Computed properties of In2HfNbSi2 (P-3m1)

In2HfNbSi2 was modelled from Mg2HfZrSi2 (P-3m1; itself made from ZrBeSi by substitution) by replacing Mg by In, then replacing Zr by Nb.

The geometry is from PBE (VASP, 500 eV cutoff) under symmetry constraints. Values from the machine-learned potential SevenNet-0 follow a separate relaxation.

Computing times, on virtual CPUs of a shared server
Method | k-points | One run
PBE (VASP) | 9×9×6 | 3.1 min on 1 CPU
SevenNet-0 | n/a | under 1 s on 1 CPU
One run is the wall time to compute the 6-atom cell from scratch, at fixed geometry with those k-points, plus any analysis of its bands, orbitals and charges, which differs between methods.

A machine-learned potential finds that this structure, once disturbed, distorts and gains at least 241 meV per atom. The density of states is a broadened average over interpolated bands, and can be 20% or more from the value at the Fermi level itself.

data_In2HfNbSi2
_symmetry_space_group_name_H-M 'P-3m1'
_symmetry_Int_Tables_number 164
_cell_length_a 4.792
_cell_length_b 4.792
_cell_length_c 5.625
_cell_angle_alpha 90
_cell_angle_beta 90
_cell_angle_gamma 120
loop_
_atom_site_label
_atom_site_fract_x
_atom_site_fract_y
_atom_site_fract_z
In1 0.3333 0.6667 0.2566
Si1 0.6667 0.3333 0.2571
Nb1 0 0 0.5
Hf1 0 0 0

Property | Method and value
Formation energy (eV/atom) | PBE gives 0.130, SevenNet-0 gives 0.099
Volume per atom (Å³) | PBE gives 18.64, SevenNet-0 gives 19.00
Density of states at E_F (states/eV per atom) | PBE gives 0.40

It has no band gap in PBE.

At 0 K, SevenNet-0 finds it unstable against strain. In PBE it is unstable against its elements.